Relaxed structures: AgCuZnSnSe4

In AgCuZnSnSe4, every Sn atom was replaced by Si, Ge or Pb. Each began in the structure of AgCuZnSnSe4, and the atoms and the lattice relaxed within its symmetry.

AgCuZnSnSe4 (I-4), relaxed in r2SCAN:
{"group": "I-4", "cell": {"a": 5.835, "c": 11.591}, "sites": [["Ag", "2a", 0, 0, 0], ["Cu", "2d", 0, 0.5, 0.75], ["Se", "8g", 0.2261, 0.249, 0.6276], ["Sn", "2c", 0, 0.5, 0.25], ["Zn", "2b", 0, 0, 0.5]]}

AgCuZnSnSe4 (I-4), relaxed in PBEsol:
{"group": "I-4", "cell": {"a": 5.78, "c": 11.53}, "sites": [["Ag", "2a", 0, 0, 0], ["Cu", "2d", 0, 0.5, 0.75], ["Se", "8g", 0.225, 0.2542, 0.6264], ["Sn", "2c", 0, 0.5, 0.25], ["Zn", "2b", 0, 0, 0.5]]}

AgCuZnSiSe4 (I-4), relaxed in r2SCAN:
{"group": "I-4", "cell": {"a": 5.673, "c": 11.247}, "sites": [["Ag", "2a", 0, 0, 0], ["Cu", "2d", 0, 0.5, 0.75], ["Se", "8g", 0.2272, 0.7508, 0.3636], ["Si", "2c", 0, 0.5, 0.25], ["Zn", "2b", 0, 0, 0.5]]}

AgCuZnSiSe4 (I-4), relaxed in PBEsol:
{"group": "I-4", "cell": {"a": 5.615, "c": 11.211}, "sites": [["Ag", "2a", 0, 0, 0], ["Cu", "2d", 0, 0.5, 0.75], ["Se", "8g", 0.2322, 0.7522, 0.3644], ["Si", "2c", 0, 0.5, 0.25], ["Zn", "2b", 0, 0, 0.5]]}

AgCuZnGeSe4 (I-4), relaxed in PBEsol:
{"group": "I-4", "cell": {"a": 5.665, "c": 11.354}, "sites": [["Ag", "2a", 0, 0, 0], ["Cu", "2d", 0, 0.5, 0.75], ["Ge", "2c", 0, 0.5, 0.25], ["Se", "8g", 0.2392, 0.2414, 0.6319], ["Zn", "2b", 0, 0, 0.5]]}

AgCuZnPbSe4 (I-4), relaxed in PBEsol:
{"group": "I-4", "cell": {"a": 5.856, "c": 11.581}, "sites": [["Ag", "2a", 0, 0, 0], ["Cu", "2d", 0, 0.5, 0.75], ["Pb", "2c", 0, 0.5, 0.25], ["Se", "8g", 0.2133, 0.2663, 0.6217], ["Zn", "2b", 0, 0, 0.5]]}

AgCuZnGeSe4 (I-4), held on the lattice of AgCuZnSnSe4, relaxed in r2SCAN:
{"group": "I-4", "cell": {"a": 5.835, "c": 11.591}, "sites": [["Ag", "2a", 0, 0, 0], ["Cu", "2d", 0, 0.5, 0.75], ["Ge", "2c", 0, 0.5, 0.25], ["Se", "8g", 0.2343, 0.7577, 0.3667], ["Zn", "2b", 0, 0, 0.5]]}

AgCuZnGeSe4 (I-4), held on the lattice of AgCuZnSnSe4, relaxed in PBEsol:
{"group": "I-4", "cell": {"a": 5.78, "c": 11.53}, "sites": [["Ag", "2a", 0, 0, 0], ["Cu", "2d", 0, 0.5, 0.75], ["Ge", "2c", 0, 0.5, 0.25], ["Se", "8g", 0.2404, 0.7595, 0.3679], ["Zn", "2b", 0, 0, 0.5]]}
